Crystal record: TaNbAl4 (P2)

TaNbAl4 was modelled from TaWAl4 (P2; itself made from TaSi2 by substitution) by replacing W by Nb.

The DFT code relaxed the cell in PBE, with the DFT code's soft PAW datasets, plane waves to 420 eV, Gaussian smearing of 0.1 eV. A copy was also relaxed with the machine-learned potential PET-MAD-S 1.6.

Computing times, on virtual CPUs of a shared Intel Xeon (Granite Rapids) server
Method | k-points | One run
PBE | 7×5×4 | 4 min on 1 CPU
PET-MAD-S 1.6 | n/a | under 1 s on 1 CPU
One run is the wall time to compute the 18-atom cell from scratch, at fixed geometry with those k-points, plus any analysis of its bands, orbitals and charges, which differs between methods.

A machine-learned potential finds that this structure, once disturbed, distorts and gains at least 62 meV per atom. The density of states is a broadened average over interpolated bands, and can be 20% or more from the value at the Fermi level itself.

The crystal is monoclinic, P2 (No. 3), with a = 5.091 Å, b = 7.051 Å, c = 8.467 Å, β = 91.9°. Its sites are Al 2e (0.002, 0.969, 0.671), 2e (0.504, 0.323, 0.341), 2e (0.238, 0.635, 0.430), 2e (0.509, 0.021, 0.158), 2e (0.003, 0.353, 0.173), 2e (0.207, 0.699, 0.102); Ta 2e (0.711, 0.661, 0.229), 1c (1/2, 0.375, 0); Nb 1b (0, 0.294, 1/2), 1d (1/2, 0.975, 1/2), 1a (0, 0.032, 0).

Formation energy (eV/atom): PBE gives −0.102, PET-MAD-S 1.6 gives −0.159
Volume per atom (Å³): PBE gives 16.88, PET-MAD-S 1.6 gives 16.54
Density of states within 0.4 eV of E_F (states/eV per atom): PBE gives 0.74

It has no band gap in PBE, and the states at the Fermi level are mainly Nb d and Ta d.

At 0 K, PET-MAD-S 1.6 finds it unstable, with imaginary vibration at the zone centre (down to 90i cm⁻¹).